Crystal record: Rb2CaMgSb2 (P-4m2)

The starting structure is a calculated one from the Open Quantum Materials Database.

We optimised the atoms and lattice with plane-wave r2SCAN in our DFT code, keeping the symmetry. For comparison we relaxed it with PBEsol (our DFT code), AM05+SOC (VASP) and the machine-learned potential PET-OMat-S.

Computing times, on virtual CPUs of a shared AMD EPYC server
Method | k-points | One run
r2SCAN (our DFT code) | 6×6×3 | 41 s on 1 CPU
PBEsol (our DFT code) | 6×6×3 | 21 s on 1 CPU
AM05+SOC (VASP) | 6×6×3 | not given
r2SCAN+D3(BJ) (our DFT code) | 6×6×3 | 22 s on 1 CPU
DD-r2SCANH (VASP) | 3×3×2 | not given
HSE06 (VASP) | 3×3×2 | not given
PET-OMat-S | n/a | under 1 s on 1 CPU
One run is the wall time to compute the 6-atom cell from scratch, at fixed geometry with those k-points, plus any analysis of its bands, orbitals and charges, which differs between methods. One run of DD-r2SCANH (VASP) leaves out the run for its permittivity. Semilocal runs correct the energies, forces and stresses of HSE06 (VASP) for a coarse k-mesh, and a single run's time leaves them out.

Tetragonal, P-4m2 (No. 115), with a = 5.120 Å, c = 8.570 Å
Mg 1b (1/2, 1/2, 0)
Ca 1a (0, 0, 0)
Rb 2g (0, 1/2, 0.358)
Sb 2g (1/2, 0, 0.196)

Property | r2SCAN | PBEsol | AM05+SOC | PET-OMat-S
Band gap (eV) | 1.65 | 1.22 | 1.07 | n/a
Formation energy (eV/atom) | −0.864 | −0.700 | −0.654 | −0.683
Volume per atom (Å³) | 37.45 | 36.18 | 37.01 | 38.11
Mean static permittivity | 10.8 | n/a | n/a | n/a
Bulk modulus (GPa) | n/a | 21 | n/a | 19
Harmonic-mean electron mass (m_e) | 0.189 | 0.159 | n/a | n/a
Mean electronic permittivity | 6.05 | n/a | n/a | n/a
Shear modulus (GPa) | n/a | 12 | n/a | 11
Debye temperature from elasticity (K) | n/a | 181 | n/a | 178
Highest TO phonon at Γ (cm⁻¹) | 221 | 219 | n/a | 211

In r2SCAN the valence edge is mainly Sb p. The hybrid DD-r2SCANH in the program VASP disagrees on the band gap, giving 2.32 eV.

At 0 K, r2SCAN finds no imaginary vibration at the zone centre.